Relaxed structures: TiCuSn

Shear strain was applied to TiCuSn between [1-100] and [11-20]. The strain is the decrease of the right angle between them, in hundredths of a radian. Only the atoms relaxed in the strained cells.

TiCuSn (P63mc), +1.5% shear strain between [1-100] and [11-20], relaxed in PBEsol (VASP):
{"group": "P2_1", "cell": {"a": 4.33, "b": 5.97, "c": 4.358, "beta": 119.35}, "sites": [["Cu", "2a", 0.3334, 0.7085, 0.6701], ["Sn", "2a", 0.3333, 0.2473, 0.666], ["Ti", "2a", 0, 0.4916, 0.0007]]}

TiCuSn (P63mc), +3% shear strain between [1-100] and [11-20], relaxed in PBEsol (VASP):
{"group": "P2_1", "cell": {"a": 4.301, "b": 5.97, "c": 4.358, "beta": 118.71}, "sites": [["Cu", "2a", 0.3335, 0.7086, 0.6734], ["Sn", "2a", 0.3332, 0.2473, 0.6654], ["Ti", "2a", 0, 0.4915, 0.0013]]}

TiCuSn (P63mc), +4.5% shear strain between [1-100] and [11-20], relaxed in PBEsol (VASP):
{"group": "P2_1", "cell": {"a": 4.273, "b": 5.97, "c": 4.359, "beta": 118.05}, "sites": [["Cu", "2a", 0.3335, 0.7087, 0.6767], ["Sn", "2a", 0.3331, 0.2473, 0.6647], ["Ti", "2a", 0, 0.4914, 0.002]]}
